Tetragonal LaAuAl5Ga from first principles

LaAuAl5Ga was modelled from LaAuGa6 (P4/mmm) by replacing 83.3% of the Ga by Al in an ordered pattern.

Structure relaxed by r2SCAN in the program VASP. Relaxed separately: PBEsol (GPAW) and the machine-learned potential PET-OMAD-S.

Computing times, on virtual CPUs of a shared Intel Xeon server
Method | k-points | One run
r2SCAN (VASP) | 9×9×5 | not given
r2SCAN (GPAW) | 9×9×5 | 3 min on 6 CPUs
PBEsol (GPAW) | 9×9×5 | 2 min on 2 CPUs
r2SCAN-L (VASP) | 9×9×5 | not given
PET-OMAD-S | n/a | under 1 s on 1 CPU
One run is the wall time to compute the 8-atom cell from scratch, at fixed geometry with those k-points, plus any analysis of its bands, orbitals and charges, which differs between methods.

The density of states is a broadened average over interpolated bands, and can be 20% or more from the value at the Fermi level itself.

The crystal is tetragonal (P4mm). Its primitive cell in extended XYZ format, in Å:
8
Lattice="-4.3791 0 0 0 -4.3791 0 0 0 8.1959" pbc="T T T"
Al -2.19 -2.19 1.209
Al 0 -2.19 2.681
Al 0 -2.19 5.522
Al -2.19 0 2.681
Al -2.19 0 5.522
Ga -2.19 -2.19 6.94
La 0 0 0.01
Au 0 0 4.12

At 0 K, PET-OMAD-S finds no imaginary vibration in a supercell of 32 atoms. Its r2SCAN energy of mixing from LaAuGa6 and LaAuAl6 in the P4/mmm structure is −58 meV/atom.

Formation energy (eV/atom): r2SCAN gives −0.492, PBEsol gives −0.437, PET-OMAD-S gives −0.373
Volume per atom (Å³): r2SCAN gives 19.65, PBEsol gives 19.57, PET-OMAD-S gives 19.32
Bulk modulus (GPa): PET-OMAD-S gives 78
Density of states within 0.4 eV of E_F (states/eV per atom): r2SCAN gives 0.25, PBEsol gives 0.29

It has no band gap in r2SCAN.